Crystal record: Zr2Ru3NiSi2Ge (Amm2)

Zr2Ru3NiSi2Ge was derived from Zr2Ru3NiSi3 (Amm2; itself made from ZrRuSi by substitution) by replacing 33.3% of the Si by Ge in an ordered pattern.

Our DFT code relaxed the cell in r2SCAN, with our DFT code's soft PAW datasets, plane waves to 500 eV, Gaussian smearing of 0.1 eV. That geometry also served for WC (GPAW). A copy was also relaxed with the hybrid HSE06 (our DFT code) and the machine-learned potential PET-OMat-S.

Computing times, on virtual CPUs of a shared AMD EPYC server
Method | k-points | One run
r2SCAN (our DFT code) | 9×6×6 | 1.8 min on 1 CPU
WC (GPAW) | 9×6×6 | not given
LAK (VASP) | 9×6×6 | not given
MS1 (VASP) | 9×6×6 | not given
HSE06 (our DFT code) | 9×6×6 | 84 s on 8 CPUs
PET-OMat-S | n/a | under 1 s on 1 CPU
PBEsol+DMFT (w2dynamics) | 10×6×6 | not given
One run is the wall time to compute the 9-atom cell from scratch, at fixed geometry with those k-points, plus any analysis of its bands, orbitals and charges, which differs between methods. DMFT's k-points and times are for primitive cells, which can have fewer atoms, and one run covers its bands and all the iterations of its loop.

The properties listed below are for a state with no moment on Ni. HSE06 tends to make a metal's bands too wide and its moments too large, so a GGA is often nearer to measurement. The density of states is a broadened average over interpolated bands, and can be 20% or more from the value at the Fermi level itself.

The crystal is orthorhombic (Amm2). Its primitive cell in extended XYZ format, in Å:
9
Lattice="3.8231 0 0 0 5.3586 3.3181 0 -5.3586 3.3181" pbc="T T T"
Ge 1.912 0 6.392
Si 0 -1.572 3.426
Si 0 1.572 3.426
Ni 1.912 0 3.744
Zr 1.912 2.201 1.471
Zr 1.912 -2.201 1.471
Ru 0 -3.918 2.495
Ru 0 3.918 2.495
Ru 0 0 1.624

Property | r2SCAN | HSE06 | PET-OMat-S | WC
Formation energy (eV/atom) | −0.641 | −0.730 | −0.619 | n/a
Volume per atom (Å³) | 15.11 | 14.94 | 15.31 | n/a
Bulk modulus (GPa) | 199 | n/a | 185 | n/a
Density of states within 0.4 eV of E_F (states/eV per atom) | 0.57 | 0.42 | n/a | 0.62
Shear modulus (GPa) | 72 | n/a | 77 | n/a
Debye temperature from elasticity (K) | 399 | n/a | 413 | n/a

It has no band gap in r2SCAN. It has none in HSE06 either. Dynamical mean-field theory (PBEsol+DMFT in w2dynamics; U = 8.5 eV and J = 0.93 eV on Ni d; U = 4.7 eV and J = 0.62 eV on Ru d) describes the paramagnet at 600 K. Such results depend on U and J. The paramagnet is a Fermi liquid. It has a mass enhancement of 1.2 and no large unscreened d moment.

At 0 K, PBEsol in our DFT code finds no imaginary vibration at the zone centre, though PET-OMat-S finds it unstable, with imaginary vibration in a supercell of 72 atoms (down to 61i cm⁻¹).